Crystal record: GaBPSb (P3m1)

The starting structure is that of GaP (P6_3mc), with half of the P replaced by Sb and half of the Ga replaced by B in one ordered arrangement.

LDA: plane-wave DFT (VASP), gave the structure
G0W0@PBE: many-body GW (ABINIT), at the LDA geometry
PET-MAD-S 1.6: machine-learned potential, relaxed for itself

Computing times, on virtual CPUs of a shared server
Method | k-points | One run
LDA (VASP) | 9×9×5 | not given
GLLB-SC (GPAW) | 9×9×5 | 45 s on 2 CPUs
HSE06@PBE (GPAW) | 5×5×3 | 39 s on 2 CPUs
G0W0@PBE (ABINIT) | 4×4×2 | not given
PET-MAD-S 1.6 | n/a | under 1 s on 1 CPU
One run is the wall time to compute the 4-atom cell from scratch, at fixed geometry with those k-points, plus any analysis of its bands, orbitals and charges, which differs between methods.

The G0W0@PBE gap is rough, as its k-mesh is coarse. The formation energy's elemental references include orthorhombic P. The hardness isn't simulated, but is estimated as 0.151 times the shear modulus, by Teter's empirical rule. In tests on known covalent crystals, that was typically within 20% of the measured hardness, and at times 50% off. It leaves out the hardening of real samples by alloying, dopants and other defects. In LDA, the conduction edge lies off the points of symmetry and was only roughly located, which at times puts the electron mass 10% or more off.

The crystal is trigonal (P3m1). Its primitive cell in extended XYZ format, in Å:
4
Lattice="1.8584 0 3.2188 -3.7168 0 0 0 -6.2242 0" pbc="T T T"
B 0 -0.158 2.146
P 0 -2.129 2.146
Ga 0 -2.992 0
Sb 0 -5.601 0

Ga has 3 P at 2.31 and 1 Sb at 2.61 Å; B has 1 P at 1.97 and 3 Sb at 2.28 Å.

Property | LDA | G0W0@PBE | PET-MAD-S 1.6
Band gap (eV) | 0.55 | 1.23 | n/a
Formation energy (eV/atom) | −0.019 | n/a | −0.106
Volume per atom (Å³) | 18.62 | n/a | 19.16
Bulk modulus (GPa) | 97 | n/a | 89
Vickers hardness estimate (GPa) | 10.3 | n/a | 9.1
Harmonic-mean electron mass (m_e) | 0.358 | n/a | n/a

In LDA the gap is indirect; the valence edge is mainly P p, Sb p and B p.

At 0 K, LDA finds no imaginary vibration at the zone centre.